Relaxed structures: NiAl6

In NiAl6, a fraction x of the Ni atoms was replaced by Cu. Every composition used one cell of 14 atoms with 2 of these sites, and the atoms and the lattice relaxed.

NiAl6 (R-3), relaxed in r2SCAN (VASP):
{"group": "R-3", "cell": {"a": 7.284, "c": 6.713}, "sites": [["Al", "18f", 0.0556, 0.8157, 0.1707], ["Ni", "3b", 0, 0, 0.5]]}

NiAl6 (R-3), relaxed in PBEsol (VASP):
{"group": "R-3", "cell": {"a": 7.31, "c": 6.736}, "sites": [["Al", "18f", 0.0563, 0.8162, 0.171], ["Ni", "3b", 0, 0, 0.5]]}

NiAl6 (R-3), relaxed in WC (GPAW):
{"group": "R-3", "cell": {"a": 7.319, "c": 6.745}, "sites": [["Al", "18f", 0.0565, 0.8163, 0.171], ["Ni", "3b", 0, 0, 0.5]]}

NiAl6 (R-3), relaxed in TM (VASP):
{"group": "R-3", "cell": {"a": 7.264, "c": 6.695}, "sites": [["Al", "18f", 0.0555, 0.8155, 0.1707], ["Ni", "3b", 0, 0, 0.5]]}

CuNiAl12 (R-3), relaxed in PBEsol (VASP):
{"group": "R-3", "cell": {"a": 7.332, "c": 13.637}, "sites": [["Al", "18f", 0.0542, 0.8117, 0.1666], ["Al", "18f", 0.056, 0.8176, 0.6632], ["Cu", "3a", 0, 0, 0], ["Ni", "3b", 0, 0, 0.5]]}

CuNiAl12 (R-3), relaxed in WC (GPAW):
{"group": "R-3", "cell": {"a": 7.343, "c": 13.654}, "sites": [["Al", "18f", 0.0543, 0.8117, 0.1667], ["Al", "18f", 0.0562, 0.8179, 0.6631], ["Cu", "3a", 0, 0, 0], ["Ni", "3b", 0, 0, 0.5]]}

CuNiAl12 (R-3), relaxed in TM (VASP):
{"group": "R-3", "cell": {"a": 7.287, "c": 13.533}, "sites": [["Al", "18f", 0.0536, 0.8114, 0.1665], ["Al", "18f", 0.0549, 0.8168, 0.6635], ["Cu", "3a", 0, 0, 0], ["Ni", "3b", 0, 0, 0.5]]}

CuAl6 (R-3), relaxed in r2SCAN (VASP):
{"group": "R-3", "cell": {"a": 7.37, "c": 6.792}, "sites": [["Al", "18f", 0.0519, 0.8127, 0.1696], ["Cu", "3b", 0, 0, 0.5]]}

CuAl6 (R-3), relaxed in WC (GPAW):
{"group": "R-3", "cell": {"a": 7.412, "c": 6.821}, "sites": [["Al", "18f", 0.0524, 0.813, 0.1701], ["Cu", "3b", 0, 0, 0.5]]}

CuAl6 (R-3), relaxed in TM (VASP):
{"group": "R-3", "cell": {"a": 7.346, "c": 6.766}, "sites": [["Al", "18f", 0.0519, 0.8126, 0.1697], ["Cu", "3b", 0, 0, 0.5]]}
